Relaxed structures: YCo2P2

In YCo2P2, a fraction x of the Co atoms was replaced by Ru. Every composition used one cell of 10 atoms with 4 of these sites, and the atoms and the lattice relaxed.

YCo2P2 (Fmmm), spin-polarized, relaxed in r2SCAN (our DFT code):
{"group": "Fmmm", "cell": {"a": 5.423, "b": 5.425, "c": 9.35}, "sites": [["Co", "8f", 0.25, 0.25, 0.25], ["P", "8i", 0, 0, 0.3704], ["Y", "4a", 0, 0, 0]]}

YCo2P2 (Fmmm), spin-polarized, relaxed in PBEsol (our DFT code):
{"group": "Fmmm", "cell": {"a": 5.353, "b": 5.355, "c": 9.323}, "sites": [["Co", "8f", 0.25, 0.25, 0.25], ["P", "8i", 0, 0, 0.3731], ["Y", "4a", 0, 0, 0]]}

YCo2P2 (Fmmm), spin-polarized, relaxed in LDA (VASP):
{"group": "Fmmm", "cell": {"a": 5.31, "b": 5.313, "c": 9.275}, "sites": [["Co", "8f", 0.25, 0.25, 0.25], ["P", "8i", 0, 0, 0.3736], ["Y", "4a", 0, 0, 0]]}

YCo2P2 (Fmmm), spin-polarized, relaxed in r2SCAN+rVV10 (our DFT code):
{"group": "Fmmm", "cell": {"a": 5.408, "b": 5.41, "c": 9.32}, "sites": [["Co", "8f", 0.25, 0.25, 0.25], ["P", "8i", 0, 0, 0.3709], ["Y", "4a", 0, 0, 0]]}

YCo2P2 (Fmmm), spin-polarized, relaxed in HSE06 (our DFT code):
{"group": "Fmmm", "cell": {"a": 5.457, "b": 5.459, "c": 9.154}, "sites": [["Co", "8f", 0.25, 0.25, 0.25], ["P", "8i", 0, 0, 0.3712], ["Y", "4a", 0, 0, 0]]}

Y2Co3RuP4 (C222), spin-polarized, relaxed in PBEsol (our DFT code):
{"group": "C222", "cell": {"a": 5.401, "b": 9.462, "c": 5.401}, "sites": [["Co", "2a", 0, 0, 0], ["Co", "2b", 0, 0.5, 0], ["Co", "2c", 0, 0.5, 0.5], ["P", "8l", 0.2433, 0.3745, 0.2422], ["Ru", "2d", 0, 0, 0.5], ["Y", "4k", 0.25, 0.25, 0.75]]}

Y2Co3RuP4 (C222), spin-polarized, relaxed in HSE06 (our DFT code):
{"group": "C222", "cell": {"a": 5.511, "b": 9.308, "c": 5.502}, "sites": [["Co", "2a", 0, 0, 0], ["Co", "2c", 0, 0.5, 0.5], ["Co", "2d", 0, 0, 0.5], ["P", "8l", 0.2441, 0.1235, 0.2568], ["Ru", "2b", 0, 0.5, 0], ["Y", "4k", 0.25, 0.25, 0.747]]}

YCoRuP2 (F222), relaxed in r2SCAN (our DFT code):
{"group": "F222", "cell": {"a": 5.473, "b": 5.475, "c": 9.688}, "sites": [["Co", "4c", 0.25, 0.25, 0.25], ["P", "8g", 0, 0, 0.3778], ["Ru", "4d", 0.25, 0.25, 0.75], ["Y", "4a", 0, 0, 0]]}

YCoRuP2 (started in F222), relaxed in PBEsol (our DFT code):
{"group": "I-4m2", "cell": {"a": 3.846, "c": 9.622}, "sites": [["Co", "2c", 0, 0.5, 0.25], ["P", "4e", 0, 0, 0.3787], ["Ru", "2d", 0, 0.5, 0.75], ["Y", "2a", 0, 0, 0]]}

YCoRuP2 (F222), relaxed in LDA (VASP):
{"group": "F222", "cell": {"a": 5.407, "b": 5.408, "c": 9.577}, "sites": [["Co", "4d", 0.25, 0.25, 0.75], ["P", "8g", 0, 0, 0.3788], ["Ru", "4c", 0.25, 0.25, 0.25], ["Y", "4a", 0, 0, 0]]}

YCoRuP2 (F222), relaxed in r2SCAN-L (VASP):
{"group": "F222", "cell": {"a": 5.488, "b": 5.489, "c": 9.716}, "sites": [["Co", "4c", 0.25, 0.25, 0.25], ["P", "8g", 0, 0, 0.3789], ["Ru", "4d", 0.25, 0.25, 0.75], ["Y", "4a", 0, 0, 0]]}

YCoRuP2 (F222), relaxed in r2SCAN+rVV10 (our DFT code):
{"group": "F222", "cell": {"a": 5.46, "b": 5.462, "c": 9.657}, "sites": [["Co", "4c", 0.25, 0.25, 0.25], ["P", "8g", 0, 0, 0.3782], ["Ru", "4d", 0.25, 0.25, 0.75], ["Y", "4a", 0, 0, 0]]}

YCoRuP2 (F222), relaxed in HSE06 (our DFT code):
{"group": "F222", "cell": {"a": 5.446, "b": 5.45, "c": 9.625}, "sites": [["Co", "4c", 0.25, 0.25, 0.25], ["P", "8g", 0, 0, 0.3782], ["Ru", "4d", 0.25, 0.25, 0.75], ["Y", "4a", 0, 0, 0]]}

Y2CoRu3P4 (C222), relaxed in PBEsol (our DFT code):
{"group": "C222", "cell": {"a": 5.567, "b": 9.536, "c": 5.565}, "sites": [["Co", "2a", 0, 0, 0], ["P", "8l", 0.2453, 0.1264, 0.2457], ["Ru", "2b", 0, 0.5, 0], ["Ru", "2c", 0, 0.5, 0.5], ["Ru", "2d", 0, 0, 0.5], ["Y", "4k", 0.25, 0.25, 0.7502]]}

Y2CoRu3P4 (C222), relaxed in HSE06 (our DFT code):
{"group": "C222", "cell": {"a": 5.576, "b": 9.546, "c": 5.576}, "sites": [["Co", "2c", 0, 0.5, 0.5], ["P", "8l", 0.2475, 0.3743, 0.2521], ["Ru", "2a", 0, 0, 0], ["Ru", "2b", 0, 0.5, 0], ["Ru", "2d", 0, 0, 0.5], ["Y", "4k", 0.25, 0.25, 0.7493]]}

YRu2P2 (Fmmm), relaxed in r2SCAN (our DFT code):
{"group": "Fmmm", "cell": {"a": 5.703, "b": 5.704, "c": 9.563}, "sites": [["P", "8i", 0, 0, 0.3739], ["Ru", "8f", 0.25, 0.25, 0.25], ["Y", "4a", 0, 0, 0]]}

YRu2P2 (Fmmm), relaxed in PBEsol (our DFT code):
{"group": "Fmmm", "cell": {"a": 5.667, "b": 5.669, "c": 9.495}, "sites": [["P", "8i", 0, 0, 0.3752], ["Ru", "8f", 0.25, 0.25, 0.25], ["Y", "4a", 0, 0, 0]]}

YRu2P2 (Fmmm), relaxed in r2SCAN-L (VASP):
{"group": "Fmmm", "cell": {"a": 5.725, "b": 5.727, "c": 9.579}, "sites": [["P", "8i", 0, 0, 0.375], ["Ru", "8f", 0.25, 0.25, 0.25], ["Y", "4a", 0, 0, 0]]}

YRu2P2 (Fmmm), relaxed in r2SCAN+rVV10 (our DFT code):
{"group": "Fmmm", "cell": {"a": 5.69, "b": 5.692, "c": 9.527}, "sites": [["P", "8i", 0, 0, 0.3744], ["Ru", "8f", 0.25, 0.25, 0.25], ["Y", "4a", 0, 0, 0]]}

YRu2P2 (Fmmm), relaxed in HSE06 (our DFT code):
{"group": "Fmmm", "cell": {"a": 5.683, "b": 5.685, "c": 9.488}, "sites": [["P", "8i", 0, 0, 0.3735], ["Ru", "8f", 0.25, 0.25, 0.25], ["Y", "4a", 0, 0, 0]]}
